Relaxed structures: FePtNi2

One point defect at a time was put into FePtNi2: Fe vacancy; Fe-on-Ni antisite; Pt vacancy. The perfect cell has 32 atoms. Its lattice was held, and the atoms relaxed.

FePtNi2 (I4/mmm), spin-polarized, relaxed in r2SCAN:
{"group": "I4/mmm", "cell": {"a": 3.667, "c": 7.282}, "sites": [["Fe", "2a", 0, 0, 0], ["Ni", "4d", 0, 0.5, 0.25], ["Pt", "2b", 0, 0, 0.5]]}

A neutral Fe vacancy in FePtNi2 (I4/mmm), 32-atom cell, spin-polarized, relaxed in r2SCAN:
{"group": "I4/mmm", "cell": {"a": 7.333, "c": 14.565}, "sites": [["Fe", "2b", 0, 0, 0.5], ["Fe", "4c", 0, 0.5, 0], ["Fe", "8f", 0.25, 0.25, 0.25], ["Ni", "16n", 0, 0.2499, 0.3748], ["Ni", "16n", 0, 0.2504, 0.1253], ["Pt", "4d", 0, 0.5, 0.25], ["Pt", "4e", 0, 0, 0.2493], ["Pt", "8h", 0.2451, 0.2451, 0]]}

A neutral Fe vacancy in FePtNi2 (I4/mmm), 32-atom cell, spin-polarized, relaxed in PBEsol:
{"group": "I4/mmm", "cell": {"a": 7.277, "c": 14.438}, "sites": [["Fe", "2b", 0, 0, 0.5], ["Fe", "4c", 0, 0.5, 0], ["Fe", "8f", 0.25, 0.25, 0.25], ["Ni", "16n", 0, 0.2497, 0.1255], ["Ni", "16n", 0, 0.2507, 0.3752], ["Pt", "4d", 0, 0.5, 0.25], ["Pt", "4e", 0, 0, 0.2499], ["Pt", "8h", 0.2454, 0.2454, 0]]}

A neutral Fe-on-Ni antisite in FePtNi2 (I4/mmm), 32-atom cell, spin-polarized, relaxed in r2SCAN:
{"group": "I-4m2", "cell": {"a": 7.333, "c": 14.565}, "sites": [["Fe", "2d", 0, 0.5, 0.75], ["Fe", "8i", 0, 0.2439, 0.8776], ["Fe", "8i", 0, 0.2477, 0.3745], ["Ni", "2a", 0, 0, 0], ["Ni", "2b", 0, 0, 0.5], ["Ni", "2c", 0, 0.5, 0.25], ["Ni", "4e", 0, 0, 0.2497], ["Ni", "4f", 0, 0.5, 0.0002], ["Ni", "8g", 0.2482, 0.2482, 0.5], ["Ni", "8h", 0.2497, 0.2503, 0.25], ["Pt", "8i", 0, 0.2525, 0.1249], ["Pt", "8i", 0, 0.2528, 0.625]]}

A neutral Fe-on-Ni antisite in FePtNi2 (I4/mmm), 32-atom cell, spin-polarized, relaxed in PBEsol:
{"group": "I-4m2", "cell": {"a": 7.277, "c": 14.438}, "sites": [["Fe", "2b", 0, 0, 0.5], ["Fe", "8i", 0, 0.2517, 0.1245], ["Fe", "8i", 0, 0.2544, 0.6268], ["Ni", "2a", 0, 0, 0], ["Ni", "2c", 0, 0.5, 0.25], ["Ni", "2d", 0, 0.5, 0.75], ["Ni", "4e", 0, 0, 0.2498], ["Ni", "4f", 0, 0.5, 0.5001], ["Ni", "8g", 0.2495, 0.2495, 0.5], ["Ni", "8h", 0.2487, 0.2513, 0.25], ["Pt", "8i", 0, 0.2477, 0.375], ["Pt", "8i", 0, 0.2481, 0.875]]}

A neutral Pt vacancy in FePtNi2 (I4/mmm), 32-atom cell, spin-polarized, relaxed in r2SCAN:
{"group": "I4/mmm", "cell": {"a": 7.333, "c": 14.565}, "sites": [["Fe", "4d", 0, 0.5, 0.25], ["Fe", "4e", 0, 0, 0.2474], ["Fe", "8h", 0.2408, 0.2408, 0], ["Ni", "16n", 0, 0.2468, 0.1231], ["Ni", "16n", 0, 0.2493, 0.3751], ["Pt", "2b", 0, 0, 0.5], ["Pt", "4c", 0, 0.5, 0], ["Pt", "8f", 0.25, 0.25, 0.25]]}

A neutral Pt vacancy in FePtNi2 (I4/mmm), 32-atom cell, spin-polarized, relaxed in PBEsol:
{"group": "I4/mmm", "cell": {"a": 7.277, "c": 14.438}, "sites": [["Fe", "4d", 0, 0.5, 0.25], ["Fe", "4e", 0, 0, 0.2477], ["Fe", "8h", 0.2415, 0.2415, 0], ["Ni", "16n", 0, 0.2452, 0.1226], ["Ni", "16n", 0, 0.2498, 0.3753], ["Pt", "2b", 0, 0, 0.5], ["Pt", "4c", 0, 0.5, 0], ["Pt", "8f", 0.25, 0.25, 0.25]]}
